Relaxed structures: Ti2GeSi3

In Ti2GeSi3, every Ti atom was replaced by Zr, Hf or Ta. Each began in the structure of Ti2GeSi3, and the atoms and the lattice relaxed within its symmetry.

Zr2GeSi3 (C2), relaxed in PBEsol (VASP):
{"group": "C2", "cell": {"a": 5.107, "b": 8.671, "c": 5.163, "beta": 119.62}, "sites": [["Ge", "2b", 0, 0.5915, 0.5], ["Si", "2a", 0, 0.1584, 0], ["Si", "2a", 0, 0.8441, 0], ["Si", "2b", 0, 0.9072, 0.5], ["Zr", "2a", 0, 0.4989, 0], ["Zr", "2b", 0, 0.25, 0.5]]}

Hf2GeSi3 (C2), held on the lattice of Ti2GeSi3, relaxed in PBEsol (VASP):
{"group": "C2", "cell": {"a": 4.821, "b": 8.27, "c": 4.911, "beta": 119.39}, "sites": [["Ge", "2b", 0, 0.5902, 0.5], ["Hf", "2a", 0, 0.4991, 0], ["Hf", "2b", 0, 0.2499, 0.5], ["Si", "2a", 0, 0.1599, 0], ["Si", "2a", 0, 0.8425, 0], ["Si", "2b", 0, 0.9083, 0.5]]}
